Relaxed structures: SnSSe

In a sheet of SnSSe, every Sn atom was replaced by Ti, Zr, Hf or Pt. Each began in the structure of SnSSe, and the atoms and the in-plane lattice relaxed within its symmetry.

A sheet of SnSSe, relaxed in PBEsol (VASP):
9
Lattice="9.8422 -0.0005 0 -0.7055 3.6597 0 0 0 16.2238" pbc="T T F"
Se 2.134 0.411 6.483
Se 8.4 1.619 6.513
S 4.924 2.847 6.681
Sn 0.018 0.003 8.104
Sn 6.293 1.213 8.139
Sn 2.826 2.443 8.104
S 0.73 2.038 9.547
S 4.185 0.807 9.574
Se 7.038 3.255 9.742

A sheet of TiSSe, relaxed in PBEsol (VASP):
9
Lattice="9.0149 0.0044 0 -0.6444 3.3426 0 0 0 16.1807" pbc="T T F"
Se 1.945 0.375 6.489
Se 7.697 1.484 6.524
S 4.52 2.605 6.701
Ti 0.026 0.005 8.114
Ti 5.745 1.107 8.101
Ti 2.603 2.235 8.11
S 3.834 0.739 9.501
S 0.659 1.86 9.468
Se 6.453 2.977 9.681

A sheet of ZrSSe, relaxed in PBEsol (VASP):
9
Lattice="9.7441 0.0004 0 -0.6981 3.6215 0 0 0 16.3229" pbc="T T F"
Se 2.104 0.406 6.534
Se 8.32 1.604 6.565
S 4.89 2.821 6.759
Zr 0.018 0.003 8.173
Zr 6.228 1.201 8.177
Zr 2.8 2.418 8.172
S 4.142 0.798 9.594
S 0.707 2.014 9.563
Se 6.977 3.223 9.787

A sheet of HfSSe, relaxed in PBEsol (VASP):
9
Lattice="9.6419 -0.0002 0 -0.691 3.5845 0 0 0 16.3105" pbc="T T F"
Se 2.084 0.402 6.534
Se 8.229 1.586 6.568
S 4.84 2.792 6.763
Hf 0.018 0.003 8.161
Hf 6.161 1.188 8.179
Hf 2.77 2.393 8.16
S 0.701 1.994 9.547
S 4.095 0.789 9.581
Se 6.905 3.19 9.775

A sheet of PtSSe, relaxed in PBEsol (VASP):
9
Lattice="9.5628 0.0042 0 -0.6837 3.5467 0 0 0 16.2054" pbc="T T F"
Se 2.088 0.402 6.738
Se 8.158 1.573 6.807
S 4.776 2.76 6.922
Pt 0.031 0.006 8.091
Pt 6.089 1.174 8.128
Pt 2.759 2.371 8.094
S 4.062 0.783 9.326
S 0.721 1.978 9.257
Se 6.832 3.156 9.437

A sheet of TiSSe, held on the lattice of SnSSe, relaxed in PBEsol (VASP):
9
Lattice="9.8399 -0.0025 0 -0.706 3.6626 0 0 0 16.2238" pbc="T T F"
Se 2.115 0.408 6.662
Se 8.412 1.622 6.678
S 4.939 2.852 6.874
Ti 6.293 1.213 8.054
Ti 0.023 0.004 8.177
Ti 2.824 2.444 8.175
S 4.18 0.806 9.359
S 0.708 2.036 9.352
Se 7.042 3.257 9.555
